Relaxed structures: Ba6SiGeO10

One point defect at a time was put into Ba6SiGeO10: O vacancy (next to 1 Si); Ba vacancy (10-fold site). The perfect cell has 36 atoms. Its lattice was held, and the atoms relaxed.

Ba6SiGeO10 (I-42m), relaxed in PBE (VASP):
{"group": "I-42m", "cell": {"a": 7.426, "c": 11.568}, "sites": [["Ba", "4c", 0, 0.5, 0], ["Ba", "8i", 0.1826, 0.1826, 0.7496], ["Ge", "2a", 0, 0, 0], ["O", "4d", 0, 0.5, 0.25], ["O", "8i", 0.1264, 0.1264, 0.4133], ["O", "8i", 0.1342, 0.1342, 0.0938], ["Si", "2b", 0, 0, 0.5]]}

A neutral O vacancy (next to 1 Si) in Ba6SiGeO10 (I-42m), 36-atom cell, relaxed in PBE (VASP):
35
Lattice="-7.4259 0 0 0 -7.4259 0 0 0 11.5676" pbc="T T T"
O -0.013 -7.397 0.085
O -3.684 -3.726 0.085
O -4.715 -6.444 1.789
O -2.731 -1.002 1.789
O -6.508 -2.795 1.857
Si -0.058 -3.771 2.859
Ba -3.829 -3.68 2.883
Ba -7.393 -0.116 2.883
Ge -3.714 -0.001 2.877
O -6.442 -4.603 3.921
O -0.89 -2.729 3.921
O -2.713 -6.425 3.951
O -4.71 -0.998 3.97
Ba -1.35 -5.063 5.732
Ba -5.072 -6.067 5.774
Ba -6.078 -2.365 5.786
Ba -2.354 -1.359 5.774
O -7.422 -7.425 5.852
O -3.712 -3.709 5.852
O -6.442 -4.725 7.599
O -1.012 -2.73 7.599
O -2.76 -6.473 7.677
O -4.639 -0.926 7.675
Ba -0.002 -7.409 8.619
Ba -3.696 -3.715 8.619
Si -3.701 -7.414 8.673
Ge -0.003 -3.716 8.68
O -4.635 -6.476 9.683
O -6.42 -2.707 9.744
O -2.763 -0.922 9.683
O -0.986 -4.699 9.795
Ba -2.372 -6.085 11.544
Ba -5.076 -1.363 11.546
Ba -6.048 -5.069 11.558
Ba -1.356 -2.335 11.558
